Relaxed structures: Ba2MnZn2As2O2

One point defect at a time was put into Ba2MnZn2As2O2: Ba-on-Mn antisite; Zn vacancy; As vacancy. The perfect cell has 36 atoms. Its lattice was held, and the atoms relaxed.

Ba2MnZn2As2O2 (I4/mmm), spin-polarized, relaxed in PBEsol:
{"group": "I4/mmm", "cell": {"a": 4.17, "c": 19.09}, "sites": [["As", "4e", 0, 0, 0.173], ["Ba", "4e", 0, 0, 0.4077], ["Mn", "2a", 0, 0, 0], ["O", "4c", 0, 0.5, 0], ["Zn", "4d", 0, 0.5, 0.25]]}

A neutral Ba-on-Mn antisite in Ba2MnZn2As2O2 (I4/mmm), 36-atom cell, spin-polarized, relaxed in PBEsol:
36
Lattice="-8.3395 0 0 0 8.3395 0 2.0849 2.0849 -9.5449" pbc="T T T"
Mn -2.085 2.081 -9.474
Mn -6.253 6.253 -9.47
Mn -2.084 6.254 -9.533
O -3.929 2.081 -9.413
O -0.241 2.083 -9.425
O -6.258 4.41 -9.416
O -6.255 8.097 -9.425
Ba -0.046 4.215 -7.763
Ba -4.122 8.293 -7.761
Ba -0.045 8.293 -7.751
Ba -4.124 4.212 -7.747
As -6.253 2.085 -6.283
As -2.084 2.083 -6.251
As -6.254 6.254 -6.252
As -2.085 6.253 -6.206
Zn -4.178 2.066 -4.828
Zn 0.011 2.115 -4.818
Zn -6.272 4.16 -4.829
Zn -2.065 4.157 -4.787
Zn 0.012 6.224 -4.773
Zn -4.181 6.273 -4.787
Zn -6.223 8.348 -4.819
Zn -2.114 8.349 -4.772
As -4.178 4.16 -3.389
As 0.013 8.35 -3.435
As 0.011 4.158 -3.297
As -4.18 8.348 -3.296
Ba -6.155 2.183 -1.784
Ba -2.185 2.181 -1.797
Ba -6.157 6.152 -1.796
Ba -2.183 6.154 -1.801
Ba 0.001 8.339 -0.356
O -4.168 2.229 -0.018
O -6.113 4.17 -0.016
O -2.228 4.17 -0.031
O -4.169 6.11 -0.031

A neutral Zn vacancy in Ba2MnZn2As2O2 (I4/mmm), 36-atom cell, spin-polarized, relaxed in PBEsol:
35
Lattice="-8.3395 0 0 0 8.3395 0 2.0849 2.0849 -9.5449" pbc="T T T"
O -4.181 2.082 -9.523
Mn -2.084 2.077 -9.471
O 0.012 2.082 -9.529
O -2.086 4.164 -9.529
O -4.175 6.256 -9.536
Ba 0.004 4.184 -7.751
Ba 0.01 8.325 -7.758
Ba -4.172 4.182 -7.742
Ba -4.179 8.328 -7.748
As -2.079 2.1 -6.31
As -2.079 6.243 -6.28
As -6.26 2.109 -6.198
As -6.259 6.23 -6.176
Zn -2.082 8.346 -4.915
Zn -4.057 2.196 -4.789
Zn -0.113 2.198 -4.772
Zn -4.059 6.144 -4.772
Zn -0.111 6.142 -4.756
Zn -6.259 8.344 -4.772
Zn -6.261 4.166 -4.63
As -4.145 8.344 -3.369
As -4.158 4.164 -3.264
As -0.024 8.344 -3.347
As -0.015 4.164 -3.235
Ba -6.24 2.075 -1.787
Ba -2.099 2.081 -1.794
Ba -6.243 6.264 -1.796
Ba -2.097 6.257 -1.802
Mn 0.008 4.168 -0.074
Mn -0.001 0.001 0
O 0.002 2.073 -0.016
Mn -4.175 4.175 0
O -2.079 4.171 -0.016
O -4.171 6.259 -0.009
O 0.003 6.266 -0.022

A neutral Zn vacancy in Ba2MnZn2As2O2 (I4/mmm), 36-atom cell, spin-polarized, relaxed in r2SCAN:
35
Lattice="-8.4465 0 0 0 8.4465 0 2.1116 2.1116 -9.7646" pbc="T T T"
O 0.039 2.11 -9.753
O -2.112 4.208 -9.752
O -4.237 6.336 -9.751
O -4.262 2.11 -9.749
Mn -2.109 2.105 -9.707
Ba 0.01 8.437 -7.953
Ba -4.223 4.23 -7.936
Ba 0.001 4.233 -7.944
Ba -4.233 8.439 -7.945
As -2.108 2.11 -6.412
As -2.108 6.339 -6.393
As -6.338 2.135 -6.296
As -6.338 6.311 -6.286
Zn -2.11 8.45 -5.02
Zn -4.099 2.236 -4.892
Zn -0.125 2.236 -4.882
Zn -4.099 6.211 -4.882
Zn -0.124 6.21 -4.873
Zn -6.337 8.449 -4.882
Zn -6.338 4.221 -4.745
As -4.2 8.45 -3.479
As -0.023 8.45 -3.468
As -4.227 4.22 -3.372
As 0.002 4.22 -3.353
Ba -6.325 2.101 -1.811
Ba -2.121 2.111 -1.82
Ba -6.328 6.345 -1.819
Ba -2.119 6.335 -1.828
Mn 0.007 4.221 -0.057
Mn -0.002 0.002 0
O 0.001 2.072 -0.012
Mn -4.229 4.229 0
O -2.096 4.224 -0.013
O -4.224 6.349 -0.013
O 0.001 6.374 -0.016

A neutral As vacancy in Ba2MnZn2As2O2 (I4/mmm), 36-atom cell, spin-polarized, relaxed in PBEsol:
35
Lattice="-8.3395 0 0 0 8.3395 0 2.0849 2.0849 -9.5449" pbc="T T T"
Mn -6.256 2.084 -9.496
O -4.14 2.093 -9.517
Mn -2.089 2.086 -9.539
O -0.039 2.081 -9.526
O -6.247 4.2 -9.517
O -2.088 4.281 -9.513
Mn -6.253 6.251 -9.539
O -4.059 6.251 -9.513
O -0.107 6.252 -9.528
O -2.088 8.232 -9.528
O 2.081 8.301 -9.526
Ba -0.011 4.18 -7.779
Ba -4.159 8.329 -7.779
Ba -0.038 8.301 -7.758
Ba -4.14 4.2 -7.737
As -6.264 2.075 -6.225
As -2.079 2.072 -6.214
As -6.267 6.26 -6.214
Zn -2.015 4.36 -4.904
Zn -0.193 6.201 -4.884
Zn -3.98 6.324 -4.904
Zn -2.138 8.147 -4.884
Zn -4.146 2.087 -4.76
Zn -6.252 4.194 -4.76
Zn -0.026 2.081 -4.736
Zn -6.259 8.313 -4.736
As -4.106 4.234 -3.405
As 0.016 4.162 -3.254
As -0.045 8.294 -3.338
As -4.178 8.356 -3.254
Ba -2.098 2.1 -1.771
Ba -6.24 6.241 -1.771
Ba -6.241 2.098 -1.732
Ba -2.097 6.243 -1.745
Mn -4.173 4.166 -0.005

A neutral As vacancy in Ba2MnZn2As2O2 (I4/mmm), 36-atom cell, spin-polarized, relaxed in r2SCAN:
35
Lattice="-8.4465 0 0 0 8.4465 0 2.1116 2.1116 -9.7646" pbc="T T T"
Mn -6.338 2.108 -9.705
O -4.177 2.12 -9.736
Mn -2.115 2.113 -9.749
O -6.326 4.269 -9.736
O -2.114 4.367 -9.729
Mn -6.333 6.331 -9.749
O -4.079 6.332 -9.729
Mn -2.113 6.334 -9.734
O -0.14 6.332 -9.743
O -2.114 8.306 -9.743
O 2.106 8.391 -9.747
O -0.055 10.553 -9.747
Ba -0.01 4.234 -7.98
Ba -4.213 8.436 -7.98
Ba -0.041 8.405 -7.952
Ba -4.188 4.259 -7.93
As -6.345 2.102 -6.339
As -2.103 2.097 -6.33
As -6.35 6.343 -6.33
Zn -2.005 4.401 -5.005
Zn -0.188 6.251 -4.984
Zn -4.045 6.441 -5.005
Zn -2.196 8.259 -4.984
Zn -4.198 2.122 -4.884
Zn -0.026 2.094 -4.851
Zn -6.324 4.249 -4.884
Zn -6.353 8.42 -4.851
As -4.141 4.306 -3.562
As -0.063 8.384 -3.471
As 0.045 4.188 -3.357
As -4.259 8.491 -3.357
Ba -2.132 2.133 -1.791
Ba -6.313 6.315 -1.791
Ba -2.13 6.316 -1.76
Ba -6.316 2.13 -1.742
